Crystal record: La2Y2LuP5 (C2/m)

This crystal was modelled from Y4ScP5 (I4/m) by replacing Sc by Lu, then replacing 50% of the Y by La in an ordered pattern.

How was it computed?
VASP relaxed the cell in r2SCAN, with PBE PAW potentials (P, Y_sv, La, Lu), a 500 eV cutoff, Gaussian smearing of 0.1 eV. A copy was also relaxed with PBEsol (GPAW) and the machine-learned potential MACE-MPA-0.

Computing times, on virtual CPUs of a shared Intel Xeon server
Method | k-points | One run
r2SCAN (VASP) | 6×6×6 | not given
r2SCAN (GPAW) | 6×6×6 | 88 min on 8 CPUs
PBEsol (GPAW) | 6×6×6 | 26 min on 8 CPUs
TM (VASP) | 6×6×6 | not given
SCAN (VASP) | 6×6×6 | not given
HSE06 (VASP) | 6×6×6 | not given
MACE-MPA-0 | n/a | under 1 s on 1 CPU
One run is the wall time to compute the 10-atom cell from scratch, at fixed geometry with those k-points, plus any analysis of its bands, orbitals and charges, which differs between methods. HSE06 (VASP) takes its exact exchange from every second k-point along each axis.

The formation energy's elemental references include orthorhombic P. The density of states is a broadened average over interpolated bands, and can be 20% or more from the value at the Fermi level itself. The k-mesh alone can make changes of about 3% in the density of states, so its trend here is hardly resolved.

Where are the atoms?
The crystal is monoclinic, C2/m (No. 12), with a = 12.965 Å, b = 5.832 Å, c = 9.176 Å, β = 134.9°. Its sites are P 2b (0, 1/2, 0), 4i (0.2997, 0, 0.391), 4i (0.1033, 0, 0.817); Lu 2a (0, 0, 0); Y 4i (0.4010, 0, 0.198); La 4i (0.1982, 0, 0.600).

What does the calculation predict?
Property | Method and value
Formation energy (eV/atom) | r2SCAN gives −1.804, PBEsol gives −1.585, MACE-MPA-0 gives −1.570
Volume per atom (Å³) | r2SCAN gives 24.58, PBEsol gives 23.56, MACE-MPA-0 gives 24.42
Bulk modulus (GPa) | MACE-MPA-0 gives 80
Density of states within 0.4 eV of E_F (states/eV per atom) | r2SCAN gives 0.09, PBEsol gives 0.16

It has no band gap in r2SCAN. It has none in HSE06 either.

What is known of its stability?
At 0 K, MACE-MPA-0 finds no imaginary vibration in a supercell of 80 atoms.